Relaxed structures: BaAl2S4

Films of BaAl2S4 with (100) faces were cut to different thicknesses. Each has the bulk's composition, and bare surfaces. Indices refer to the conventional cell of the ordered crystal (P4/nbm). The in-plane lattice was held at the bulk's, and all atoms relaxed.

The (100) surface of BaAl2S4 (P4/nbm), 3.8 Å film, relaxed in HSE06:
7
Lattice="7.8123 0 0 0 5.9132 0 0 0 15.436" pbc="T T F"
S 5.227 1.469 6.615
S 2.586 4.444 6.615
Ba 0 0 7.718
Al 3.906 0 7.718
Al 3.906 2.957 7.718
S 2.586 1.469 8.821
S 5.227 4.444 8.821

The (100) surface of BaAl2S4 (P4/nbm), 3.8 Å film, relaxed in PBEsol:
7
Lattice="7.6648 0 0 0 5.8911 0 0 0 15.436" pbc="T T F"
S 5.15 1.465 6.598
S 2.515 4.426 6.598
Ba 0 0 7.718
Al 3.832 0 7.718
Al 3.832 2.946 7.718
S 2.515 1.465 8.838
S 5.15 4.426 8.838

The (100) surface of BaAl2S4 (P4/nbm), 3.8 Å film, relaxed in r2SCAN:
7
Lattice="7.8086 0 0 0 5.911 0 0 0 15.436" pbc="T T F"
S 5.221 1.47 6.608
S 2.588 4.441 6.608
Ba 0 0 7.718
Al 3.904 0 7.718
Al 3.904 2.956 7.718
S 2.588 1.47 8.828
S 5.221 4.441 8.828

The (100) surface of BaAl2S4 (P4/nbm), 7.7 Å film, relaxed in HSE06:
14
Lattice="7.8123 0 0 0 5.9132 0 0 0 19.2684" pbc="T T F"
S 5.215 1.486 6.452
S 2.597 4.427 6.452
Al 3.906 0 7.498
Al 3.906 2.957 7.567
Ba 0 0 7.894
S 2.694 1.452 8.772
S 5.119 4.461 8.772
S 6.6 1.452 10.497
S 1.213 4.461 10.497
Ba 3.906 0 11.374
Al 0 2.957 11.701
Al 0 0 11.77
S 1.309 1.486 12.816
S 6.503 4.427 12.816

The (100) surface of BaAl2S4 (P4/nbm), 7.7 Å film, relaxed in PBEsol:
14
Lattice="7.6648 0 0 0 5.8911 0 0 0 19.2684" pbc="T T F"
S 5.133 1.482 6.5
S 2.532 4.41 6.5
Al 3.832 0 7.574
Al 3.832 2.946 7.64
Ba 0 0 7.879
S 2.61 1.451 8.851
S 5.055 4.44 8.851
S 6.442 1.451 10.418
S 1.223 4.44 10.418
Ba 3.832 0 11.389
Al 0 2.946 11.628
Al 0 0 11.694
S 1.3 1.482 12.768
S 6.364 4.41 12.768

The (100) surface of BaAl2S4 (P4/nbm), 7.7 Å film, relaxed in r2SCAN:
14
Lattice="7.8086 0 0 0 5.911 0 0 0 19.2684" pbc="T T F"
S 5.207 1.486 6.463
S 2.602 4.425 6.463
Al 3.904 0 7.522
Al 3.904 2.956 7.588
Ba 0 0 7.868
S 2.688 1.456 8.794
S 5.12 4.455 8.794
S 6.593 1.456 10.475
S 1.216 4.455 10.475
Ba 3.904 0 11.401
Al 0 0 11.746
Al 0 2.956 11.681
S 1.302 1.486 12.806
S 6.506 4.425 12.806

The (100) surface of BaAl2S4 (P4/nbm), 11.5 Å film, relaxed in HSE06:
21
Lattice="7.8123 0 0 0 5.9132 0 0 0 23.1008" pbc="T T F"
S 5.193 1.486 6.466
S 2.619 4.428 6.466
Al 3.906 0 7.548
Al 3.906 2.957 7.611
Ba 0 0 7.756
S 2.681 1.449 8.803
S 5.131 4.464 8.803
S 6.598 1.469 10.35
S 1.214 4.444 10.35
Al 0 0 11.55
Ba 3.906 0 11.55
Al 0 2.957 11.55
S 1.214 1.469 12.751
S 6.598 4.444 12.751
S 5.131 1.449 14.298
S 2.681 4.464 14.298
Ba 0 0 15.344
Al 3.906 2.957 15.49
Al 3.906 0 15.552
S 2.619 1.486 16.635
S 5.193 4.428 16.635

The (100) surface of BaAl2S4 (P4/nbm), 11.5 Å film, relaxed in PBEsol:
21
Lattice="7.6648 0 0 0 5.8911 0 0 0 23.1008" pbc="T T F"
S 5.112 1.481 6.54
S 2.552 4.41 6.54
Al 3.832 0 7.644
Al 3.832 2.946 7.705
Ba 0 0 7.806
S 2.596 1.447 8.903
S 5.069 4.444 8.903
S 6.445 1.467 10.337
S 1.22 4.424 10.337
Al 0 0 11.55
Ba 3.832 0 11.55
Al 0 2.946 11.55
S 1.22 1.467 12.764
S 6.445 4.424 12.764
S 5.069 1.447 14.197
S 2.596 4.444 14.197
Ba 0 0 15.295
Al 3.832 2.946 15.396
Al 3.832 0 15.457
S 2.552 1.481 16.561
S 5.112 4.41 16.561

The (100) surface of BaAl2S4 (P4/nbm), 11.5 Å film, relaxed in r2SCAN:
21
Lattice="7.8086 0 0 0 5.911 0 0 0 23.1008" pbc="T T F"
S 5.187 1.485 6.47
S 2.622 4.426 6.47
Al 3.904 0 7.562
Al 3.904 2.956 7.621
Ba 0 0 7.745
S 2.677 1.452 8.816
S 5.132 4.459 8.816
S 6.594 1.471 10.346
S 1.214 4.44 10.346
Al 0 0 11.55
Ba 3.904 0 11.55
Al 0 2.956 11.55
S 1.214 1.471 12.755
S 6.594 4.44 12.755
S 5.132 1.452 14.285
S 2.677 4.459 14.285
Ba 0 0 15.356
Al 3.904 0 15.539
Al 3.904 2.956 15.48
S 2.622 1.485 16.631
S 5.187 4.426 16.631

The (100) surface of BaAl2S4 (P4/nbm), 15.3 Å film, relaxed in HSE06:
28
Lattice="7.8123 0 0 0 5.9132 0 0 0 26.9332" pbc="T T F"
S 5.2 1.485 6.417
S 2.612 4.428 6.417
Al 3.906 0 7.488
Al 3.906 2.957 7.552
Ba 0 0 7.75
S 2.683 1.451 8.746
S 5.129 4.462 8.746
S 6.615 1.468 10.35
S 1.197 4.445 10.35
Ba 3.906 0 11.446
Al 0 0 11.577
Al 0 2.957 11.572
S 1.221 1.468 12.765
S 6.591 4.445 12.765
S 5.127 1.468 14.168
S 2.685 4.445 14.168
Al 3.906 0 15.356
Al 3.906 2.957 15.361
Ba 0 0 15.488
S 2.709 1.468 16.583
S 5.103 4.445 16.583
S 6.589 1.451 18.187
S 1.223 4.462 18.187
Ba 3.906 0 19.183
Al 0 0 19.445
Al 0 2.957 19.381
S 1.294 1.485 20.516
S 6.518 4.428 20.516

The (100) surface of BaAl2S4 (P4/nbm), 15.3 Å film, relaxed in PBEsol:
28
Lattice="7.6648 0 0 0 5.8911 0 0 0 26.9332" pbc="T T F"
S 5.119 1.481 6.531
S 2.545 4.41 6.531
Al 3.832 0 7.626
Al 3.832 2.946 7.687
Ba 0 0 7.83
S 2.598 1.449 8.887
S 5.067 4.442 8.887
S 6.46 1.467 10.368
S 1.205 4.424 10.368
Ba 3.832 0 11.5
Al 0 0 11.602
Al 0 2.946 11.599
S 1.229 1.465 12.804
S 6.436 4.426 12.804
S 5.062 1.465 14.129
S 2.603 4.426 14.129
Al 3.832 0 15.331
Al 3.832 2.946 15.334
Ba 0 0 15.433
S 2.628 1.467 16.565
S 5.037 4.424 16.565
S 6.43 1.449 18.046
S 1.235 4.442 18.046
Ba 3.832 0 19.103
Al 0 2.946 19.246
Al 0 0 19.307
S 1.287 1.481 20.402
S 6.378 4.41 20.402

The (100) surface of BaAl2S4 (P4/nbm), 15.3 Å film, relaxed in r2SCAN:
28
Lattice="7.8086 0 0 0 5.911 0 0 0 26.9332" pbc="T T F"
S 5.193 1.485 6.423
S 2.616 4.426 6.423
Al 3.904 0 7.506
Al 3.904 2.956 7.565
Ba 0 0 7.733
S 2.678 1.454 8.762
S 5.13 4.457 8.762
S 6.609 1.47 10.34
S 1.2 4.441 10.34
Ba 3.904 0 11.456
Al 0 0 11.568
Al 0 2.956 11.563
S 1.221 1.47 12.761
S 6.587 4.441 12.761
S 5.125 1.47 14.172
S 2.683 4.441 14.172
Al 3.904 0 15.366
Al 3.904 2.956 15.37
Ba 0 0 15.478
S 2.704 1.47 16.593
S 5.104 4.441 16.593
S 6.582 1.454 18.171
S 1.226 4.457 18.171
Ba 3.904 0 19.2
Al 0 0 19.427
Al 0 2.956 19.368
S 1.288 1.485 20.51
S 6.52 4.426 20.51
